Relaxed structures: HgZn2Pb

In HgZn2Pb, every Pb atom was replaced by In or Sn. Each began in the structure of HgZn2Pb, and the atoms and the lattice relaxed within its symmetry.

HgZn2Sn (F-43m), held on the lattice of HgZn2Pb, relaxed in PBEsol (GPAW):
{"group": "F-43m", "cell": {"a": 6.987}, "sites": [["Hg", "4c", 0.25, 0.25, 0.25], ["Sn", "4a", 0, 0, 0], ["Zn", "4b", 0, 0, 0.5], ["Zn", "4d", 0.25, 0.25, 0.75]]}
